Relaxed structures: InGa3As4

One point defect at a time was put into InGa3As4: Ga vacancy (site 2 of 2); As vacancy (next to 4 Ga); As vacancy (next to 2 Ga and 2 In). The perfect cell has 32 atoms. Its lattice was held, and the atoms relaxed.

A neutral Ga vacancy (site 2 of 2) in InGa3As4 (Amm2), 32-atom cell, relaxed in r2SCAN:
{"group": "Imm2", "cell": {"a": 8.178, "b": 16.331, "c": 11.576}, "sites": [["As", "4c", 0.2166, 0, 0.3792], ["As", "4c", 0.2397, 0.5, 0.3687], ["As", "4d", 0, 0.1208, 0.6214], ["As", "4d", 0, 0.1255, 0.1348], ["As", "4d", 0, 0.3759, 0.6266], ["As", "4d", 0, 0.377, 0.1344], ["As", "8e", 0.2382, 0.249, 0.3696], ["Ga", "2b", 0, 0.5, 0.4991], ["Ga", "4d", 0, 0.248, 0.504], ["Ga", "8e", 0.2453, 0.1254, 0.7472], ["Ga", "8e", 0.2494, 0.121, 0.253], ["In", "2a", 0, 0, 0.9984], ["In", "2b", 0, 0.5, 0.9889], ["In", "4d", 0, 0.2513, 0.9983]]}

A neutral Ga vacancy (site 2 of 2) in InGa3As4 (Amm2), 32-atom cell, relaxed in PBE:
{"group": "Imm2", "cell": {"a": 8.295, "b": 16.547, "c": 11.743}, "sites": [["As", "4c", 0.2144, 0, 0.3805], ["As", "4c", 0.24, 0.5, 0.3686], ["As", "4d", 0, 0.119, 0.6193], ["As", "4d", 0, 0.1256, 0.1349], ["As", "4d", 0, 0.3759, 0.6269], ["As", "4d", 0, 0.3772, 0.1345], ["As", "8e", 0.2381, 0.2491, 0.3698], ["Ga", "2b", 0, 0.5, 0.4991], ["Ga", "4d", 0, 0.2478, 0.5047], ["Ga", "8e", 0.244, 0.1255, 0.7467], ["Ga", "8e", 0.2495, 0.1207, 0.2535], ["In", "2a", 0, 0, 0.9984], ["In", "2b", 0, 0.5, 0.988], ["In", "4d", 0, 0.2515, 0.9982]]}

A neutral As vacancy (next to 4 Ga) in InGa3As4 (Amm2), 32-atom cell, relaxed in r2SCAN:
31
Lattice="0 -8.1781 0 -8.1656 4.089 -5.7878 8.1656 4.089 -5.7878" pbc="T T T"
Ga -0.024 4.028 -11.551
In -0.023 0.065 -11.539
As 0 6.053 -10.102
As -0.137 2.117 -9.959
Ga -2.076 5.757 -8.899
Ga 2.013 2.108 -8.768
Ga 2.032 6.111 -8.69
Ga -2.175 1.699 -8.352
As 2.054 4.092 -7.351
As 2.037 0.028 -7.297
As -2.099 3.995 -7.314
As -6.107 0.024 -7.2
As 6.096 0.023 -7.233
Ga -3.821 0.171 -6.056
In -0.008 -4.036 -5.83
In 4.08 -4.033 -5.751
Ga 4.065 -0.039 -5.777
In -4.122 -3.981 -5.715
Ga 0.348 0.058 -5.527
As -4.095 -1.781 -4.372
As -0.064 -1.959 -4.261
As -4.114 2.004 -4.324
As 4.013 1.965 -4.311
As 4.082 -1.954 -4.21
As -0.031 2.065 -4.24
Ga -2.127 -6.107 -2.884
Ga 2.012 -2.05 -2.886
Ga -2.147 -2.005 -2.891
Ga 2.026 -6.107 -2.824
As -2.058 0.029 -1.552
As 2.018 0.004 -1.542

A neutral As vacancy (next to 4 Ga) in InGa3As4 (Amm2), 32-atom cell, relaxed in PBE:
31
Lattice="0 -8.2949 0 -8.2735 4.1474 -5.8713 8.2735 4.1474 -5.8713" pbc="T T T"
In -0.023 0.073 -11.705
Ga -0.025 4.074 -11.715
As 0.01 6.137 -10.261
As -0.154 2.14 -10.091
Ga -2.1 5.766 -9.079
Ga 2.037 2.143 -8.905
Ga 2.056 6.201 -8.805
Ga -2.226 1.679 -8.441
As 2.089 4.149 -7.456
As 2.071 0.036 -7.406
As -2.124 4.032 -7.417
As -6.198 0.023 -7.31
As 6.179 0.025 -7.337
Ga -3.907 0.207 -6.125
In -0.002 -4.085 -5.92
Ga 4.117 -0.042 -5.866
In 4.139 -4.083 -5.831
In -4.173 -4.019 -5.802
Ga 0.38 0.069 -5.59
As -4.144 -1.791 -4.442
As 4.06 1.992 -4.383
As -4.169 2.061 -4.38
As -0.066 -1.986 -4.324
As 4.139 -1.98 -4.269
As -0.027 2.11 -4.299
Ga -2.151 -6.19 -2.923
Ga 2.054 -6.201 -2.861
Ga 2.036 -2.08 -2.935
Ga -2.175 -2.03 -2.931
As -2.083 0.032 -1.572
As 2.046 -0.001 -1.559

A neutral As vacancy (next to 2 Ga and 2 In) in InGa3As4 (Amm2), 32-atom cell, spin-polarized, relaxed in r2SCAN:
{"group": "Imm2", "cell": {"a": 8.178, "b": 16.331, "c": 11.576}, "sites": [["As", "2a", 0, 0, 0.1316], ["As", "2a", 0, 0, 0.6176], ["As", "2b", 0, 0.5, 0.6259], ["As", "4d", 0, 0.2501, 0.6232], ["As", "4d", 0, 0.261, 0.1322], ["As", "8e", 0.2388, 0.3755, 0.3671], ["As", "8e", 0.2484, 0.1237, 0.3738], ["Ga", "4c", 0.2403, 0, 0.7465], ["Ga", "4c", 0.2469, 0, 0.2505], ["Ga", "4d", 0, 0.1265, 0.4939], ["Ga", "4d", 0, 0.3761, 0.4998], ["Ga", "8e", 0.2495, 0.2513, 0.7498], ["In", "4d", 0, 0.1297, 0.9986], ["In", "4d", 0, 0.4065, 0.0189]]}

A neutral As vacancy (next to 2 Ga and 2 In) in InGa3As4 (Amm2), 32-atom cell, spin-polarized, relaxed in PBE:
{"group": "Imm2", "cell": {"a": 8.295, "b": 16.547, "c": 11.743}, "sites": [["As", "2a", 0, 0, 0.6262], ["As", "2b", 0, 0.5, 0.1317], ["As", "2b", 0, 0.5, 0.6171], ["As", "4d", 0, 0.24, 0.1319], ["As", "4d", 0, 0.2499, 0.6232], ["As", "8e", 0.2382, 0.1247, 0.3669], ["As", "8e", 0.249, 0.3765, 0.3742], ["Ga", "4c", 0.2403, 0.5, 0.7466], ["Ga", "4c", 0.2471, 0.5, 0.2507], ["Ga", "4d", 0, 0.1239, 0.5002], ["Ga", "4d", 0, 0.3735, 0.4935], ["Ga", "8e", 0.2494, 0.2484, 0.7495], ["In", "4d", 0, 0.0943, 0.0201], ["In", "4d", 0, 0.3712, 0.9975]]}
